Relaxed structures: Al2SeS

One point defect at a time was put into Al2SeS: Al vacancy (next to 1 Al and 3 S); Se vacancy; Al-on-Se antisite. The perfect cell has 32 atoms. Its lattice was held, and the atoms relaxed.

A neutral Al vacancy (next to 1 Al and 3 S) in Al2SeS (P-6m2), 32-atom cell, spin-polarized, relaxed in PBE+D3(BJ) (VASP):
{"group": "P3m1", "cell": {"a": 7.274, "c": 15.988}, "sites": [["Al", "1a", 0, 0, 0.5026], ["Al", "1c", "2/3", "1/3", 0.0829], ["Al", "1c", "2/3", "1/3", 0.9224], ["Al", "3d", 0.0109, 0.5054, 0.4224], ["Al", "3d", 0.0109, 0.5054, 0.5827], ["Al", "3d", 0.166, 0.332, 0.0834], ["Al", "3d", 0.166, 0.332, 0.9219], ["S", "1b", "1/3", "2/3", 0.3508], ["S", "1b", "1/3", "2/3", 0.6543], ["S", "3d", 0.302, 0.151, 0.3879], ["S", "3d", 0.302, 0.151, 0.6172], ["Se", "1a", 0, 0, 0.1607], ["Se", "1a", 0, 0, 0.8446], ["Se", "3d", 0.5003, 0.0007, 0.8459], ["Se", "3d", 0.5003, 0.0007, 0.1594]]}

A neutral Se vacancy in Al2SeS (P-6m2), 32-atom cell, relaxed in PBE+D3(BJ) (VASP):
{"group": "P3m1", "cell": {"a": 7.274, "c": 15.988}, "sites": [["Al", "1a", 0, 0, 0.4208], ["Al", "1a", 0, 0, 0.5816], ["Al", "1c", "2/3", "1/3", 0.0759], ["Al", "1c", "2/3", "1/3", 0.9166], ["Al", "3d", 0.1459, 0.2919, 0.9163], ["Al", "3d", 0.1608, 0.3216, 0.0779], ["Al", "3d", 0.5004, 0.0007, 0.4217], ["Al", "3d", 0.5004, 0.0009, 0.5828], ["S", "1b", "1/3", "2/3", 0.3579], ["S", "1b", "1/3", "2/3", 0.6458], ["S", "3d", 0.3317, 0.1659, 0.6471], ["S", "3d", 0.3339, 0.167, 0.3571], ["Se", "1a", 0, 0, 0.1618], ["Se", "3d", 0.0017, 0.5008, 0.1507], ["Se", "3d", 0.0042, 0.5021, 0.8452]]}

A neutral Al-on-Se antisite in Al2SeS (P-6m2), 32-atom cell, spin-polarized, relaxed in PBE+D3(BJ) (VASP):
{"group": "P3m1", "cell": {"a": 7.274, "c": 15.988}, "sites": [["Al", "1a", 0, 0, 0.077], ["Al", "1a", 0, 0, 0.9164], ["Al", "1b", "1/3", "2/3", 0.4165], ["Al", "1b", "1/3", "2/3", 0.5765], ["Al", "1b", "1/3", "2/3", 0.9642], ["Al", "3d", 0.332, 0.166, 0.5764], ["Al", "3d", 0.3322, 0.1661, 0.4159], ["Al", "3d", 0.5202, 0.0405, 0.0778], ["Al", "3d", 0.5278, 0.0557, 0.9201], ["S", "1c", "2/3", "1/3", 0.353], ["S", "1c", "2/3", "1/3", 0.6391], ["S", "3d", 0.1671, 0.3341, 0.6412], ["S", "3d", 0.1673, 0.3345, 0.3514], ["Se", "1b", "1/3", "2/3", 0.1268], ["Se", "3d", 0.3253, 0.1626, 0.1616], ["Se", "3d", 0.3278, 0.1639, 0.8326]]}
